Trigonal Cs2AgScCl6 from first principles

Cs2AgScCl6 was modelled from Cs2CuAlCl6 (P-3m1; itself made from CsCdBr3 by substitution) by replacing Al by Sc, then replacing Cu by Ag.

PBEsol: plane-wave DFT (Quantum ESPRESSO), gave the structure
HSE06: hybrid DFT (VASP), at the PBEsol geometry
PET-OMat-S: machine-learned potential, relaxed for itself

Computing times, on virtual CPUs of a shared server
Method | k-points | One run
PBEsol (Quantum ESPRESSO) | 4×4×4 | 1.7 min on 6 CPUs
HSE06 (VASP) | 2×2×2 | not given
PET-OMat-S | n/a | under 1 s on 1 CPU
One run is the wall time to compute the 10-atom cell from scratch, at fixed geometry with those k-points, plus any analysis of its bands, orbitals and charges, which differs between methods.

Property | PBEsol | HSE06 | PET-OMat-S
Band gap (eV) | 2.78 | 4.43 | n/a
Formation energy (eV/atom) | −1.864 | n/a | −1.972
Volume per atom (Å³) | 28.62 | n/a | 32.02

In PBEsol the gap is nearly direct; the valence edge is mainly Cl p and Ag d; the conduction edge is mainly Sc d.

At 0 K, PET-OMat-S finds almost no stiffness against one strain.

The crystal is trigonal (P-3m1). Its primitive cell in POSCAR format:
Cs2AgScCl6
1.0
0 -6.2619 3.6153
0 6.2619 3.6153
-6.3222 0 0
Sc Cl Ag Cs
1 6 1 2
Direct
0 0 0.5
0.1634 0.8366 0.276
0.3267 0.1634 0.724
0.8366 0.6733 0.724
0.1634 0.3267 0.276
0.6733 0.8366 0.276
0.8366 0.1634 0.724
0 0 0
0.3333 0.6667 0.7503
0.6667 0.3333 0.2497